Relaxed structures: Ga3B3N5As

Hydrostatic pressure was applied to Ga3B3N5As. The atoms and the lattice relaxed at each pressure.

Ga3B3N5As (P3m1), at 0.5 GPa, relaxed in r2SCAN+rVV10 (VASP):
{"group": "P3m1", "cell": {"a": 2.804, "c": 17.641}, "sites": [["As", "1a", 0, 0, 0.2653], ["B", "1a", 0, 0, 0.9304], ["B", "1c", "2/3", "1/3", 0.5388], ["B", "1c", "2/3", "1/3", 0.812], ["Ga", "1a", 0, 0, 0.4036], ["Ga", "1a", 0, 0, 0.6777], ["Ga", "1c", "2/3", "1/3", 0.0714], ["N", "1a", 0, 0, 0.5686], ["N", "1a", 0, 0, 0.8426], ["N", "1c", "2/3", "1/3", 0.4535], ["N", "1c", "2/3", "1/3", 0.7267], ["N", "1c", "2/3", "1/3", 0.9593]]}

Ga3B3N5As (P3m1), at 0.5 GPa, relaxed in rev-vdW-DF2 (VASP):
{"group": "P3m1", "cell": {"a": 2.813, "c": 17.678}, "sites": [["As", "1a", 0, 0, 0.2634], ["B", "1a", 0, 0, 0.9312], ["B", "1c", "2/3", "1/3", 0.5385], ["B", "1c", "2/3", "1/3", 0.8127], ["Ga", "1a", 0, 0, 0.4026], ["Ga", "1a", 0, 0, 0.6776], ["Ga", "1c", "2/3", "1/3", 0.0728], ["N", "1a", 0, 0, 0.5682], ["N", "1a", 0, 0, 0.843], ["N", "1c", "2/3", "1/3", 0.4532], ["N", "1c", "2/3", "1/3", 0.7272], ["N", "1c", "2/3", "1/3", 0.9596]]}

Ga3B3N5As (P3m1), at 1 GPa, relaxed in r2SCAN+rVV10 (VASP):
{"group": "P3m1", "cell": {"a": 2.801, "c": 17.602}, "sites": [["As", "1a", 0, 0, 0.2645], ["B", "1a", 0, 0, 0.9309], ["B", "1c", "2/3", "1/3", 0.5386], ["B", "1c", "2/3", "1/3", 0.8123], ["Ga", "1a", 0, 0, 0.403], ["Ga", "1a", 0, 0, 0.6777], ["Ga", "1c", "2/3", "1/3", 0.0721], ["N", "1a", 0, 0, 0.5684], ["N", "1a", 0, 0, 0.8429], ["N", "1c", "2/3", "1/3", 0.4531], ["N", "1c", "2/3", "1/3", 0.7268], ["N", "1c", "2/3", "1/3", 0.9598]]}

Ga3B3N5As (P3m1), at 1 GPa, relaxed in rev-vdW-DF2 (VASP):
{"group": "P3m1", "cell": {"a": 2.81, "c": 17.628}, "sites": [["As", "1a", 0, 0, 0.2624], ["B", "1a", 0, 0, 0.9318], ["B", "1c", "2/3", "1/3", 0.5381], ["B", "1c", "2/3", "1/3", 0.8131], ["Ga", "1a", 0, 0, 0.4018], ["Ga", "1a", 0, 0, 0.6776], ["Ga", "1c", "2/3", "1/3", 0.0737], ["N", "1a", 0, 0, 0.5679], ["N", "1a", 0, 0, 0.8434], ["N", "1c", "2/3", "1/3", 0.4527], ["N", "1c", "2/3", "1/3", 0.7273], ["N", "1c", "2/3", "1/3", 0.9602]]}

Ga3B3N5As (P3m1), at 2 GPa, relaxed in r2SCAN+rVV10 (VASP):
{"group": "P3m1", "cell": {"a": 2.796, "c": 17.528}, "sites": [["As", "1a", 0, 0, 0.2631], ["B", "1a", 0, 0, 0.9318], ["B", "1c", "2/3", "1/3", 0.5381], ["B", "1c", "2/3", "1/3", 0.8128], ["Ga", "1a", 0, 0, 0.4019], ["Ga", "1a", 0, 0, 0.6776], ["Ga", "1c", "2/3", "1/3", 0.0733], ["N", "1a", 0, 0, 0.5679], ["N", "1a", 0, 0, 0.8434], ["N", "1c", "2/3", "1/3", 0.4523], ["N", "1c", "2/3", "1/3", 0.727], ["N", "1c", "2/3", "1/3", 0.9607]]}

Ga3B3N5As (P3m1), at 2 GPa, relaxed in rev-vdW-DF2 (VASP):
{"group": "P3m1", "cell": {"a": 2.804, "c": 17.54}, "sites": [["As", "1a", 0, 0, 0.2606], ["B", "1a", 0, 0, 0.9329], ["B", "1c", "2/3", "1/3", 0.5375], ["B", "1c", "2/3", "1/3", 0.8137], ["Ga", "1a", 0, 0, 0.4005], ["Ga", "1a", 0, 0, 0.6774], ["Ga", "1c", "2/3", "1/3", 0.0753], ["N", "1a", 0, 0, 0.5674], ["N", "1a", 0, 0, 0.8441], ["N", "1c", "2/3", "1/3", 0.4517], ["N", "1c", "2/3", "1/3", 0.7275], ["N", "1c", "2/3", "1/3", 0.9614]]}
